Crystal record: Co2Pt2CuAl (P4mm)

This crystal was modelled from Co2Pt2NiAl (P4mm; itself made from CoPt by substitution) by replacing Ni by Cu.

Structure relaxed by r2SCAN in our DFT code. Also run on that structure: LDA+SOC (VASP). Relaxed separately: PBEsol (our DFT code) and the machine-learned potential MACE-MPA-0.

Computing times, on virtual CPUs of a shared AMD EPYC server
Method | k-points | One run
r2SCAN (our DFT code) | 13×13×4 | 2.1 min on 1 CPU
PBEsol (our DFT code) | 13×13×4 | 63 s on 1 CPU
LDA+SOC (VASP) | 13×13×4 | not given
OFR2 (VASP) | 13×13×4 | not given
TPSS (VASP) | 13×13×4 | not given
MACE-MPA-0 | n/a | under 1 s on 1 CPU
PBEsol+DMFT (w2dynamics) | 18×18×4 | not given
One run is the wall time to compute the 6-atom cell from scratch, at fixed geometry with those k-points, plus any analysis of its bands, orbitals and charges, which differs between methods. DMFT's k-points and times are for primitive cells, which can have fewer atoms, and one run covers its bands and all the iterations of its loop.

r2SCAN tends to overstate a metal's moments. The density of states is a broadened average over interpolated bands, and can be 20% or more from the value at the Fermi level itself. The spins were started parallel, and another order may lie lower.

Property | r2SCAN | PBEsol | LDA+SOC | MACE-MPA-0
Formation energy (eV/atom) | −0.206 | −0.188 | n/a | −0.186
Spin moment per atom (μB) | 0.66 | 0.53 | 0.51 | n/a
Volume per atom (Å³) | 12.95 | 12.62 | n/a | 13.08
Bulk modulus (GPa) | n/a | 209 | n/a | 193
Density of states at E_F (states/eV per atom) | 0.60 | 0.80 | 0.91 | n/a
Shear modulus (GPa) | n/a | 89 | n/a | 77
Debye temperature from elasticity (K) | n/a | 373 | n/a | 350
Highest phonon at Γ (cm⁻¹) | 309 | 325 | n/a | 269

It has no band gap in r2SCAN, and the states at the Fermi level are mainly Co d and Pt d. The force field EAM disagrees on the shear modulus, giving 53 GPa. Dynamical mean-field theory (PBEsol+DMFT in w2dynamics; U = 7.3 eV and J = 0.88 eV on Co d) describes the paramagnet at 600 K. Such results depend on U and J. The paramagnet is a metal whose quasiparticles are damped, so its mass enhancement is rough. It has a mass enhancement of 2.9 and unscreened d moments of up to 1.5 μB.

At 0 K, r2SCAN finds no imaginary vibration at the zone centre.

The crystal is tetragonal (P4mm). Its primitive cell in fractional coordinates:
a, b, c = 2.743, 2.743, 10.328 Å; α, β, γ = 90°, 90°, 90°
Al 0.5 0.5 0.5067
Co 0 0 0.0008
Co 0 0 0.6524
Cu 0 0 0.3464
Pt 0.5 0.5 0.1713
Pt 0.5 0.5 0.8223